Crystal record: Cd2SiGePSbAs2 (P1)

This crystal was built from Cd2Si2PAs3 (C2) by replacing 33.3% of the As by Sb in an ordered pattern, then replacing 50% of the Si by Ge in an ordered pattern.

r2SCAN: meta-GGA DFT (our DFT code), gave the structure
HSE06: hybrid DFT (our DFT code), relaxed for itself
PBEsol: plane-wave DFT (our DFT code), relaxed for itself

Computing times, on virtual CPUs of a shared AMD EPYC server
Method | k-points | One run
r2SCAN (our DFT code) | 5×5×5 | 3 min on 1 CPU
r2SCAN (VASP) | 5×5×5 | not given
PBEsol (our DFT code) | 5×5×5 | 88 s on 1 CPU
GLLB-SC (GPAW) | 5×5×5 | not given
MS0 (VASP) | 5×5×5 | not given
HSE12s (VASP) | 3×3×3 | not given
HSE06 (our DFT code) | 3×3×3 | 90 s on 1 CPU
One run is the wall time to compute the 8-atom cell from scratch, at fixed geometry with those k-points, plus any analysis of its bands, orbitals and charges, which differs between methods. Semilocal runs correct the energies, forces and stresses of HSE06 (our DFT code) for a coarse k-mesh, and a single run's time leaves them out.

Spin-orbit coupling is left out of the properties listed below, though the crystal holds Sb. The formation energy's elemental references include orthorhombic P. The HSE06 k-mesh is coarse, which can put its gap about 0.05 eV off.

Triclinic, P1 (No. 1), with a = 5.997 Å, b = 6.021 Å, c = 6.967 Å, α = 65.7°, β = 64.6°, γ = 89.9°
Ge (0.604, 0.392, 0.746)
Si (0.347, 0.606, 0.255)
P (0.274, 0.503, 0.006)
Sb (0.709, 0.991, 0.006)
As (0.483, 0.286, 0.495), (0.995, 0.719, 0.494)
Cd (0.141, 0.858, 0.745), (0.887, 0.145, 0.253)

At 0 K, r2SCAN finds no imaginary vibration at the zone centre.

Property | r2SCAN | HSE06 | PBEsol
Band gap (eV) | 0.61 | 0.96 | 0.25
Formation energy (eV/atom) | −0.132 | −0.135 | −0.045
Volume per atom (Å³) | 25.31 | 25.33 | 24.92
Bulk modulus (GPa) | n/a | n/a | 62
Harmonic-mean electron mass (m_e) | 0.063 | 0.076 | n/a
Harmonic-mean hole mass (m_e) | 0.12 | 0.14 | n/a

In r2SCAN the gap is direct; the valence edge is mainly As p and Sb p.